InB3N4 (P-6m2)

This crystal was modelled from AlB3N4 (P-6m2; itself made from BN by substitution) by replacing Al by In.

Method
We optimised the atoms and lattice with plane-wave rev-vdW-DF2 in VASP, keeping the symmetry.

Computing times, on virtual CPUs of a shared server
Method | k-points | One run
rev-vdW-DF2 (VASP) | 17×17×3 | 1.8 min on 1 CPU
One run is the wall time to compute the 8-atom cell from scratch, at fixed geometry with those k-points, plus any analysis of its bands, orbitals and charges, which differs between methods.

A machine-learned potential finds that this structure, once disturbed, distorts and gains at least 1585 meV per atom. The density of states is a broadened average over interpolated bands, and can be 20% or more from the value at the Fermi level itself.

Structure
The crystal is hexagonal (P-6m2). Its primitive cell in fractional coordinates:
a, b, c = 2.947, 2.947, 12.868 Å; α, β, γ = 90°, 90°, 120°
B 0 0 0.7393
B 0 0 0.5
B 0 0 0.2607
N 0.6667 0.3333 0.7415
N 0.3333 0.6667 0
N 0.6667 0.3333 0.2585
N 0.3333 0.6667 0.5
In 0 0 0

Properties
Method | Formation energy (eV/atom) | Volume per atom (Å³) | Density of states at E_F (states/eV per atom)
rev-vdW-DF2 | 0.749 | 12.10 | 0.08

It has no band gap in rev-vdW-DF2, and the states at the Fermi level are mainly N p and B p. The tight-binding model GFN1-xTB has no result, as it relaxes the crystal to another structure.

Stability
In rev-vdW-DF2 it is unstable against its elements.